Monoclinic Ag2CoVO4 from first principles

The starting structure is that of Li2VCrO4 (P2/c), with Cr replaced by Co, and Li replaced by Ag.

Method
VASP relaxed the atoms and the lattice in PBE+U, with PBE PAW potentials (O, V_pv, Co, Ag), a 520 eV cutoff, Gaussian smearing of 0.05 eV, U = 3.25 eV on V d, U = 3.32 eV on Co d and 4×4×5 k-points along the computed cell's own vectors. r2SCAN was run once at that geometry, with no U, from the same starting spins. The spins are collinear and spin–orbit coupling is left out, so no moment has an orbital part. An atom's moment is the part within a sphere round it, so the atoms' moments needn't add up to the cell's. In a test, such moments on V to Ni lay typically 0.2 to 0.4 μB from measured ordered moments. In a test, a search of spin orders like the one below ended with antiparallel spins for three in four known antiferromagnets, and with parallel ones for seven in eight ferromagnets.

Computing times, on virtual CPUs of a shared Intel Xeon server
Method | k-points | Work | Runs | Total CPU time
PBE+U (VASP) | 4×4×5 | 1 cell of 16 atoms, relaxed | 14 | 10 h
r2SCAN (VASP) | 4×4×5 | 1 cell of 16 atoms, fixed geometry | 1 | 74 min
A total includes any relaxation, mostly from another method's geometry, and further runs for band edges, spin states, other properties or references, whose cells and meshes can differ.

The atoms moved far, or the cell changed much in shape, as it relaxed. So its bonds may not be those of the starting structure. The PBE+U formation energy is against the pure elements, each relaxed by the same method but with no U on V or Co. It includes the fitted corrections of Wang et al. (2021) that the Materials Project uses: −0.687 eV for each O, −1.700 eV for each V and −1.638 eV for each Co. In a test on known compounds, such values lay typically 0.05 eV per atom from measured enthalpies, and over 0.18 in one case of ten. It doesn't show whether the crystal is stable against other compounds.

Results
Property | Method and value
Net spin moment of the 16-atom cell | PBE+U gives 8.00 μB, r2SCAN gives 8.00 μB
Formation energy | PBE+U gives −1.396 eV/atom
Volume | PBE+U gives 12.65 Å³ per atom

In PBE+U the state given has parallel spins, and a gap at the computed k-points. Its spins started with sizes of 3 μB on V and 4 μB on Co. The crystal was first relaxed from a start with parallel spins, and two other patterns of signs were then tried at that geometry. The first state is the one given. The nearest other had antiparallel spins that cancel, and lay 686 meV per atom of Co or V above it. An order that wasn't tried may lie lower. The same was done from low starting moments on Co, which ended 56 meV per atom higher, with up to 0.9 μB on Co. The relaxation kept the symmetry of the atoms and their starting spins. Any distortions of under 0.02 Å were then averaged out.

Structure
The crystal is monoclinic, P2/c (No. 13), with a = 6.523 Å, b = 6.083 Å, c = 5.298 Å, β = 105.6°. These and the sites are of the conventional cell, and the computed one has 16 atoms.

Element | Site | Position | Spin moment in PBE+U (μB) | Spin moment in r2SCAN (μB)
O | 4g | 0.3366, 0.1117, 0.8695 | 0.02 | 0.02
O | 4g | 0.3326, 0.3547, 0.3559 | 0.04 | 0.06
V | 2f | 1/2, 0.1277, 1/4 | 1.08 | 1.06
Co | 2f | 1/2, 0.6197, 1/4 | 2.69 | 2.63
Ag | 2e | 0, 0.1263, 3/4 | 0.00 | 0.02
Ag | 2e | 0, 0.3685, 1/4 | 0.01 | 0.02